Crystal record: W2Co2Ni3 (Cmmm)

This crystal was derived from Fe2Co2Ni3 (Cmmm) by replacing Fe by W.

The geometry is from r2SCAN (our DFT code, 500 eV cutoff) under symmetry constraints. Single-point runs followed with the hybrid HSE06 (our DFT code). Values from PBEsol (our DFT code) and the machine-learned potential SevenNet-0 follow a separate relaxation.

Computing times, on virtual CPUs of a shared AMD EPYC server
Method | k-points | One run
r2SCAN (our DFT code) | 15×9×9 | 2.8 min on 2 CPUs
r2SCAN (VASP) | 15×9×9 | not given
PBEsol (our DFT code) | 15×9×9 | 2.9 min on 1 CPU
r2SCAN+rVV10 (our DFT code) | 15×9×9 | 66 s on 2 CPUs
HSE06 (our DFT code) | 12×7×7 | 53 s on 16 CPUs
SevenNet-0 | n/a | under 1 s on 1 CPU
PBEsol+DMFT (w2dynamics) | 14×10×10 | not given
One run is the wall time to compute the 7-atom cell from scratch, at fixed geometry with those k-points, plus any analysis of its bands, orbitals and charges, which differs between methods. DMFT's k-points and times are for primitive cells, which can have fewer atoms, and one run covers its bands and all the iterations of its loop.

r2SCAN tends to overstate a metal's moments. HSE06 tends to make a metal's bands too wide and its moments too large, so a GGA is often nearer to measurement. The density of states is a broadened average over interpolated bands, and can be 20% or more from the value at the Fermi level itself. Bulk W2Co2Ni3 was computed with parallel spins. At its relaxed geometry under PBEsol, one antiparallel start ends within 15 meV per magnetic atom, so the true order is left open. That test may not hold for r2SCAN, which finds much larger moments.

The crystal is orthorhombic (Cmmm). Its primitive cell in fractional coordinates:
a, b, c = 2.542, 3.871, 8.929 Å; α, β, γ = 77.48°, 90°, 90°
W 0 0.924 0.152
W 0 0.076 0.848
Co 0 0.7827 0.4347
Co 0 0.2173 0.5653
Ni 0.5 0.5 0
Ni 0.5 0.6496 0.7008
Ni 0.5 0.3504 0.2992

Property | Method and value
Formation energy (eV/atom) | r2SCAN gives 0.131, PBEsol gives 0.103, SevenNet-0 gives 0.050
Spin moment per atom (μB) | r2SCAN gives 0.77, HSE06 gives 0.83, PBEsol gives 0.50
Volume per atom (Å³) | r2SCAN gives 12.25, PBEsol gives 11.97, SevenNet-0 gives 12.33
Density of states at E_F (states/eV per atom) | r2SCAN gives 0.66, HSE06 gives 0.36, PBEsol gives 1.08

It has no band gap in r2SCAN, and the states at the Fermi level are mainly Ni d, Co d and W d. It has none in HSE06 either. Dynamical mean-field theory (PBEsol+DMFT in w2dynamics; U = 7.3 eV and J = 0.88 eV on Co d; U = 8.5 eV and J = 0.93 eV on Ni d) describes the paramagnet at 600 K. Such results depend on U and J. The paramagnet is a Fermi liquid. It has a mass enhancement of 1.9 and unscreened d moments of up to 0.8 μB.

At 0 K, SevenNet-0 finds it unstable, with imaginary vibration at the zone centre (down to 60i cm⁻¹). In r2SCAN it is unstable against its elements.